Relaxed structures: RuO4

In RuO4 at 1.5 GPa, every Ru atom was replaced by Fe or Os. Each began in the structure of RuO4, and the atoms and the lattice relaxed at 1.5 GPa within its symmetry.

FeO4 (C2/c), at 1.5 GPa, relaxed in HSE06+D3 (VASP) (doubtful: two programs disagree under rev-vdW-DF2):
{"group": "C2/c", "cell": {"a": 8.838, "b": 4.198, "c": 8.023, "beta": 116.75}, "sites": [["Fe", "4e", 0, 0.2383, 0.75], ["O", "8f", 0.1148, 0.0226, 0.9203], ["O", "8f", 0.1153, 0.4536, 0.6943]]}

FeO4 (C2/c), at 1.5 GPa, relaxed in rev-vdW-DF2 (VASP) (doubtful: two programs disagree under rev-vdW-DF2):
{"group": "C2/c", "cell": {"a": 8.656, "b": 4.074, "c": 7.772, "beta": 116.74}, "sites": [["Fe", "4e", 0, 0.2434, 0.75], ["O", "8f", 0.119, 0.4695, 0.689], ["O", "8f", 0.1211, 0.017, 0.9293]]}

FeO4 (C2/c), at 1.5 GPa, relaxed in r2SCAN+D3(BJ) (VASP) (doubtful: two programs disagree under rev-vdW-DF2):
{"group": "C2/c", "cell": {"a": 8.584, "b": 4.031, "c": 7.719, "beta": 116.78}, "sites": [["Fe", "4e", 0, 0.244, 0.75], ["O", "8f", 0.1195, 0.4707, 0.6898], ["O", "8f", 0.1207, 0.0169, 0.9293]]}

FeO4 (C2/c), at 1.5 GPa, relaxed in LDA (SIESTA):
{"group": "C2/c", "cell": {"a": 8.336, "b": 3.9, "c": 7.453, "beta": 116.86}, "sites": [["Fe", "4e", 0, 0.242, 0.25], ["O", "8f", 0.1215, 0.4743, 0.1863], ["O", "8f", 0.1252, 0.0092, 0.4347]]}

OsO4 (C2/c), at 1.5 GPa, relaxed in HSE06+D3 (VASP):
{"group": "C2/c", "cell": {"a": 9.215, "b": 4.407, "c": 8.461, "beta": 116.66}, "sites": [["O", "8f", 0.1181, 0.0179, 0.4244], ["O", "8f", 0.1197, 0.4646, 0.1934], ["Os", "4e", 0, 0.2413, 0.25]]}

OsO4 (C2/c), at 1.5 GPa, relaxed in rev-vdW-DF2 (VASP):
{"group": "C2/c", "cell": {"a": 9.11, "b": 4.296, "c": 8.263, "beta": 116.64}, "sites": [["O", "8f", 0.1217, 0.0114, 0.9307], ["O", "8f", 0.1222, 0.4762, 0.6904], ["Os", "4e", 0, 0.244, 0.75]]}

OsO4 (C2/c), at 1.5 GPa, relaxed in r2SCAN+D3(BJ) (VASP):
{"group": "C2/c", "cell": {"a": 9.032, "b": 4.25, "c": 8.189, "beta": 116.65}, "sites": [["O", "8f", 0.1216, 0.0117, 0.4309], ["O", "8f", 0.1224, 0.4777, 0.1906], ["Os", "4e", 0, 0.2449, 0.25]]}

OsO4 (C2/c), at 1.5 GPa, relaxed in LDA (Quantum ESPRESSO):
{"group": "C2/c", "cell": {"a": 8.819, "b": 4.159, "c": 7.981, "beta": 116.59}, "sites": [["O", "8f", 0.124, 0.0082, 0.9344], ["O", "8f", 0.1244, 0.4821, 0.6889], ["Os", "4e", 0, 0.2454, 0.75]]}
